Relaxed structures: Mo5Cr

A uniaxial stress strained Mo5Cr along [010]. Positive strain is tensile. The atoms and the rest of the lattice relaxed, so that the only stress is the imposed one.

Mo5Cr (C2/m), relaxed in PBEsol (GPAW):
{"group": "C2/m", "cell": {"a": 9.752, "b": 3.088, "c": 6.166, "beta": 108.38}, "sites": [["Cr", "2c", 0, 0, 0.5], ["Mo", "2a", 0, 0, 0], ["Mo", "4i", 0.1639, 0.5, 0.8276], ["Mo", "4i", 0.1656, 0.5, 0.3367]]}

Mo5Cr (C2/m), -1% uniaxial strain along [010], relaxed in r2SCAN (VASP):
{"group": "C2/m", "cell": {"a": 9.847, "b": 3.08, "c": 6.228, "beta": 108.35}, "sites": [["Cr", "2c", 0, 0, 0.5], ["Mo", "2a", 0, 0, 0], ["Mo", "4i", 0.1635, 0.5, 0.8269], ["Mo", "4i", 0.1654, 0.5, 0.337]]}

Mo5Cr (C2/m), -1% uniaxial strain along [010], relaxed in PBEsol (GPAW):
{"group": "C2/m", "cell": {"a": 9.778, "b": 3.057, "c": 6.182, "beta": 108.36}, "sites": [["Cr", "2c", 0, 0, 0.5], ["Mo", "2a", 0, 0, 0], ["Mo", "4i", 0.1639, 0.5, 0.8275], ["Mo", "4i", 0.1654, 0.5, 0.3368]]}

Mo5Cr (C2/m), -0.5% uniaxial strain along [010], relaxed in r2SCAN (VASP):
{"group": "C2/m", "cell": {"a": 9.835, "b": 3.096, "c": 6.221, "beta": 108.35}, "sites": [["Cr", "2c", 0, 0, 0.5], ["Mo", "2a", 0, 0, 0], ["Mo", "4i", 0.1635, 0.5, 0.827], ["Mo", "4i", 0.1655, 0.5, 0.337]]}

Mo5Cr (C2/m), -0.5% uniaxial strain along [010], relaxed in PBEsol (GPAW):
{"group": "C2/m", "cell": {"a": 9.765, "b": 3.072, "c": 6.174, "beta": 108.37}, "sites": [["Cr", "2c", 0, 0, 0.5], ["Mo", "2a", 0, 0, 0], ["Mo", "4i", 0.1639, 0.5, 0.8276], ["Mo", "4i", 0.1655, 0.5, 0.3367]]}

Mo5Cr (C2/m), +0.5% uniaxial strain along [010], relaxed in r2SCAN (VASP):
{"group": "C2/m", "cell": {"a": 9.81, "b": 3.127, "c": 6.207, "beta": 108.37}, "sites": [["Cr", "2c", 0, 0, 0.5], ["Mo", "2a", 0, 0, 0], ["Mo", "4i", 0.1635, 0.5, 0.8271], ["Mo", "4i", 0.1657, 0.5, 0.3369]]}

Mo5Cr (C2/m), +0.5% uniaxial strain along [010], relaxed in PBEsol (GPAW):
{"group": "C2/m", "cell": {"a": 9.74, "b": 3.103, "c": 6.159, "beta": 108.38}, "sites": [["Cr", "2c", 0, 0, 0.5], ["Mo", "2a", 0, 0, 0], ["Mo", "4i", 0.1639, 0.5, 0.8277], ["Mo", "4i", 0.1657, 0.5, 0.3367]]}

Mo5Cr (C2/m), +1% uniaxial strain along [010], relaxed in r2SCAN (VASP):
{"group": "C2/m", "cell": {"a": 9.797, "b": 3.142, "c": 6.2, "beta": 108.38}, "sites": [["Cr", "2c", 0, 0, 0.5], ["Mo", "2a", 0, 0, 0], ["Mo", "4i", 0.1635, 0.5, 0.8272], ["Mo", "4i", 0.1657, 0.5, 0.3369]]}

Mo5Cr (C2/m), +1% uniaxial strain along [010], relaxed in PBEsol (GPAW):
{"group": "C2/m", "cell": {"a": 9.727, "b": 3.119, "c": 6.152, "beta": 108.39}, "sites": [["Cr", "2c", 0, 0, 0.5], ["Mo", "2a", 0, 0, 0], ["Mo", "4i", 0.1639, 0.5, 0.8277], ["Mo", "4i", 0.1658, 0.5, 0.3366]]}

Mo5Cr (C2/m), +1% uniaxial strain along [010], other dimensions held, relaxed in r2SCAN (VASP):
{"group": "C2/m", "cell": {"a": 9.822, "b": 3.142, "c": 6.214, "beta": 108.36}, "sites": [["Cr", "2c", 0, 0, 0.5], ["Mo", "2a", 0, 0, 0], ["Mo", "4i", 0.1635, 0.5, 0.8272], ["Mo", "4i", 0.1657, 0.5, 0.3369]]}

Mo5Cr (C2/m), +1% uniaxial strain along [010], other dimensions held, relaxed in PBEsol (GPAW):
{"group": "C2/m", "cell": {"a": 9.752, "b": 3.119, "c": 6.166, "beta": 108.38}, "sites": [["Cr", "2c", 0, 0, 0.5], ["Mo", "2a", 0, 0, 0], ["Mo", "4i", 0.1639, 0.5, 0.8278], ["Mo", "4i", 0.1658, 0.5, 0.3366]]}
